Relaxed structures: Mg2ZnO3

Hydrostatic pressure was applied to Mg2ZnO3. The atoms and the lattice relaxed at each pressure.

Mg2ZnO3 (P3m1), relaxed in r2SCAN (VASP):
{"group": "P3m1", "cell": {"a": 3.267, "c": 15.322}, "sites": [["Mg", "1b", "1/3", "2/3", 0.3352], ["Mg", "1c", "2/3", "1/3", 0.1691], ["Mg", "1c", "2/3", "1/3", 0.5015], ["Mg", "1c", "2/3", "1/3", 0.8354], ["O", "1b", "1/3", "2/3", 0.1344], ["O", "1b", "1/3", "2/3", 0.4642], ["O", "1b", "1/3", "2/3", 0.8002], ["O", "1c", "2/3", "1/3", 0.2982], ["O", "1c", "2/3", "1/3", 0.6309], ["O", "1c", "2/3", "1/3", 0.965], ["Zn", "1b", "1/3", "2/3", 0.0046], ["Zn", "1b", "1/3", "2/3", 0.6704]]}

Mg2ZnO3 (P3m1), relaxed in PBEsol (VASP):
{"group": "P3m1", "cell": {"a": 3.275, "c": 15.316}, "sites": [["Mg", "1b", "1/3", "2/3", 0.3349], ["Mg", "1c", "2/3", "1/3", 0.1684], ["Mg", "1c", "2/3", "1/3", 0.5017], ["Mg", "1c", "2/3", "1/3", 0.8353], ["O", "1b", "1/3", "2/3", 0.1339], ["O", "1b", "1/3", "2/3", 0.4644], ["O", "1b", "1/3", "2/3", 0.8003], ["O", "1c", "2/3", "1/3", 0.298], ["O", "1c", "2/3", "1/3", 0.6318], ["O", "1c", "2/3", "1/3", 0.9654], ["Zn", "1b", "1/3", "2/3", 0.0043], ["Zn", "1b", "1/3", "2/3", 0.6707]]}

Mg2ZnO3 (P3m1), relaxed in vdW-DF2 (VASP):
{"group": "P3m1", "cell": {"a": 3.324, "c": 15.803}, "sites": [["Mg", "1b", "1/3", "2/3", 0.3359], ["Mg", "1c", "2/3", "1/3", 0.1714], ["Mg", "1c", "2/3", "1/3", 0.5006], ["Mg", "1c", "2/3", "1/3", 0.836], ["O", "1b", "1/3", "2/3", 0.136], ["O", "1b", "1/3", "2/3", 0.4628], ["O", "1b", "1/3", "2/3", 0.8002], ["O", "1c", "2/3", "1/3", 0.2984], ["O", "1c", "2/3", "1/3", 0.628], ["O", "1c", "2/3", "1/3", 0.9636], ["Zn", "1b", "1/3", "2/3", 0.0061], ["Zn", "1b", "1/3", "2/3", 0.6703]]}

Mg2ZnO3 (P3m1), relaxed in LDA (SIESTA):
{"group": "P3m1", "cell": {"a": 3.276, "c": 14.929}, "sites": [["Mg", "1b", "1/3", "2/3", 0.3335], ["Mg", "1c", "2/3", "1/3", 0.1657], ["Mg", "1c", "2/3", "1/3", 0.5018], ["Mg", "1c", "2/3", "1/3", 0.834], ["O", "1b", "1/3", "2/3", 0.1338], ["O", "1b", "1/3", "2/3", 0.4664], ["O", "1b", "1/3", "2/3", 0.8015], ["O", "1c", "2/3", "1/3", 0.2986], ["O", "1c", "2/3", "1/3", 0.6348], ["O", "1c", "2/3", "1/3", 0.9671], ["Zn", "1b", "1/3", "2/3", 0.0022], ["Zn", "1b", "1/3", "2/3", 0.67]]}

Mg2ZnO3 (P3m1), at 3 GPa, relaxed in r2SCAN (VASP):
{"group": "P3m1", "cell": {"a": 3.248, "c": 15.159}, "sites": [["Mg", "1b", "1/3", "2/3", 0.3349], ["Mg", "1c", "2/3", "1/3", 0.1691], ["Mg", "1c", "2/3", "1/3", 0.501], ["Mg", "1c", "2/3", "1/3", 0.8352], ["O", "1b", "1/3", "2/3", 0.135], ["O", "1b", "1/3", "2/3", 0.4644], ["O", "1b", "1/3", "2/3", 0.8004], ["O", "1c", "2/3", "1/3", 0.2986], ["O", "1c", "2/3", "1/3", 0.6309], ["O", "1c", "2/3", "1/3", 0.9653], ["Zn", "1b", "1/3", "2/3", 0.0045], ["Zn", "1b", "1/3", "2/3", 0.6698]]}

Mg2ZnO3 (P3m1), at 3 GPa, relaxed in PBEsol (VASP):
{"group": "P3m1", "cell": {"a": 3.258, "c": 15.135}, "sites": [["Mg", "1b", "1/3", "2/3", 0.3345], ["Mg", "1c", "2/3", "1/3", 0.1682], ["Mg", "1c", "2/3", "1/3", 0.5012], ["Mg", "1c", "2/3", "1/3", 0.8349], ["O", "1b", "1/3", "2/3", 0.1345], ["O", "1b", "1/3", "2/3", 0.4647], ["O", "1b", "1/3", "2/3", 0.8007], ["O", "1c", "2/3", "1/3", 0.2984], ["O", "1c", "2/3", "1/3", 0.6319], ["O", "1c", "2/3", "1/3", 0.9657], ["Zn", "1b", "1/3", "2/3", 0.004], ["Zn", "1b", "1/3", "2/3", 0.6702]]}

Mg2ZnO3 (P3m1), at 3 GPa, relaxed in vdW-DF2 (VASP):
{"group": "P3m1", "cell": {"a": 3.299, "c": 15.646}, "sites": [["Mg", "1b", "1/3", "2/3", 0.3357], ["Mg", "1c", "2/3", "1/3", 0.1713], ["Mg", "1c", "2/3", "1/3", 0.5004], ["Mg", "1c", "2/3", "1/3", 0.8359], ["O", "1b", "1/3", "2/3", 0.1362], ["O", "1b", "1/3", "2/3", 0.4629], ["O", "1b", "1/3", "2/3", 0.8003], ["O", "1c", "2/3", "1/3", 0.2986], ["O", "1c", "2/3", "1/3", 0.628], ["O", "1c", "2/3", "1/3", 0.9637], ["Zn", "1b", "1/3", "2/3", 0.006], ["Zn", "1b", "1/3", "2/3", 0.6701]]}

Mg2ZnO3 (P3m1), at 6 GPa, relaxed in r2SCAN (VASP):
{"group": "P3m1", "cell": {"a": 3.235, "c": 14.98}, "sites": [["Mg", "1b", "1/3", "2/3", 0.3344], ["Mg", "1c", "2/3", "1/3", 0.1688], ["Mg", "1c", "2/3", "1/3", 0.5004], ["Mg", "1c", "2/3", "1/3", 0.8348], ["O", "1b", "1/3", "2/3", 0.1357], ["O", "1b", "1/3", "2/3", 0.4647], ["O", "1b", "1/3", "2/3", 0.8009], ["O", "1c", "2/3", "1/3", 0.2991], ["O", "1c", "2/3", "1/3", 0.6311], ["O", "1c", "2/3", "1/3", 0.9657], ["Zn", "1b", "1/3", "2/3", 0.0042], ["Zn", "1b", "1/3", "2/3", 0.6693]]}

Mg2ZnO3 (P3m1), at 6 GPa, relaxed in PBEsol (VASP):
{"group": "P3m1", "cell": {"a": 3.246, "c": 14.916}, "sites": [["Mg", "1b", "1/3", "2/3", 0.3339], ["Mg", "1c", "2/3", "1/3", 0.1677], ["Mg", "1c", "2/3", "1/3", 0.5005], ["Mg", "1c", "2/3", "1/3", 0.8344], ["O", "1b", "1/3", "2/3", 0.1354], ["O", "1b", "1/3", "2/3", 0.4652], ["O", "1b", "1/3", "2/3", 0.8014], ["O", "1c", "2/3", "1/3", 0.2991], ["O", "1c", "2/3", "1/3", 0.6324], ["O", "1c", "2/3", "1/3", 0.9664], ["Zn", "1b", "1/3", "2/3", 0.0035], ["Zn", "1b", "1/3", "2/3", 0.6695]]}

Mg2ZnO3 (P3m1), at 6 GPa, relaxed in vdW-DF2 (VASP):
{"group": "P3m1", "cell": {"a": 3.278, "c": 15.493}, "sites": [["Mg", "1b", "1/3", "2/3", 0.3355], ["Mg", "1c", "2/3", "1/3", 0.1712], ["Mg", "1c", "2/3", "1/3", 0.5001], ["Mg", "1c", "2/3", "1/3", 0.8357], ["O", "1b", "1/3", "2/3", 0.1365], ["O", "1b", "1/3", "2/3", 0.463], ["O", "1b", "1/3", "2/3", 0.8006], ["O", "1c", "2/3", "1/3", 0.2988], ["O", "1c", "2/3", "1/3", 0.628], ["O", "1c", "2/3", "1/3", 0.9639], ["Zn", "1b", "1/3", "2/3", 0.0059], ["Zn", "1b", "1/3", "2/3", 0.6699]]}

Mg2ZnO3 (started in P3m1), at 12 GPa, relaxed in r2SCAN (VASP):
{"group": "P-6m2", "cell": {"a": 3.394, "c": 12.428}, "sites": [["Mg", "1a", 0, 0, 0], ["Mg", "1d", "1/3", "2/3", 0.5], ["Mg", "2h", "1/3", "2/3", 0.1658], ["O", "1b", 0, 0, 0.5], ["O", "1c", "1/3", "2/3", 0], ["O", "2g", 0, 0, 0.1633], ["O", "2h", "1/3", "2/3", 0.3323], ["Zn", "2g", 0, 0, 0.3316]]}

Mg2ZnO3 (started in P3m1), at 12 GPa, relaxed in PBEsol (VASP):
{"group": "P-6m2", "cell": {"a": 3.397, "c": 12.441}, "sites": [["Mg", "1a", 0, 0, 0], ["Mg", "1d", "1/3", "2/3", 0.5], ["Mg", "2h", "1/3", "2/3", 0.1662], ["O", "1b", 0, 0, 0.5], ["O", "1c", "1/3", "2/3", 0], ["O", "2g", 0, 0, 0.1636], ["O", "2h", "1/3", "2/3", 0.3326], ["Zn", "2g", 0, 0, 0.3319]]}

Mg2ZnO3 (started in P3m1), at 12 GPa, relaxed in vdW-DF2 (VASP):
{"group": "P-6m2", "cell": {"a": 3.445, "c": 12.771}, "sites": [["Mg", "1a", 0, 0, 0], ["Mg", "1d", "1/3", "2/3", 0.5], ["Mg", "2h", "1/3", "2/3", 0.1644], ["O", "1b", 0, 0, 0.5], ["O", "1c", "1/3", "2/3", 0], ["O", "2g", 0, 0, 0.1616], ["O", "2h", "1/3", "2/3", 0.3315], ["Zn", "2g", 0, 0, 0.3309]]}

Mg2ZnO3 (started in P3m1), at 12 GPa, relaxed in SCAN (VASP):
{"group": "P-6m2", "cell": {"a": 3.388, "c": 12.402}, "sites": [["Mg", "1a", 0, 0, 0], ["Mg", "1d", "1/3", "2/3", 0.5], ["Mg", "2h", "1/3", "2/3", 0.1657], ["O", "1b", 0, 0, 0.5], ["O", "1c", "1/3", "2/3", 0], ["O", "2g", 0, 0, 0.1631], ["O", "2h", "1/3", "2/3", 0.3322], ["Zn", "2g", 0, 0, 0.3316]]}

Mg2ZnO3 (started in P3m1), at 12 GPa, relaxed in LDA (SIESTA):
{"group": "P-6m2", "cell": {"a": 3.379, "c": 12.329}, "sites": [["Mg", "1a", 0, 0, 0], ["Mg", "1d", "1/3", "2/3", 0.5], ["Mg", "2h", "1/3", "2/3", 0.1671], ["O", "1b", 0, 0, 0.5], ["O", "1c", "1/3", "2/3", 0], ["O", "2g", 0, 0, 0.1646], ["O", "2h", "1/3", "2/3", 0.3331], ["Zn", "2g", 0, 0, 0.3324]]}
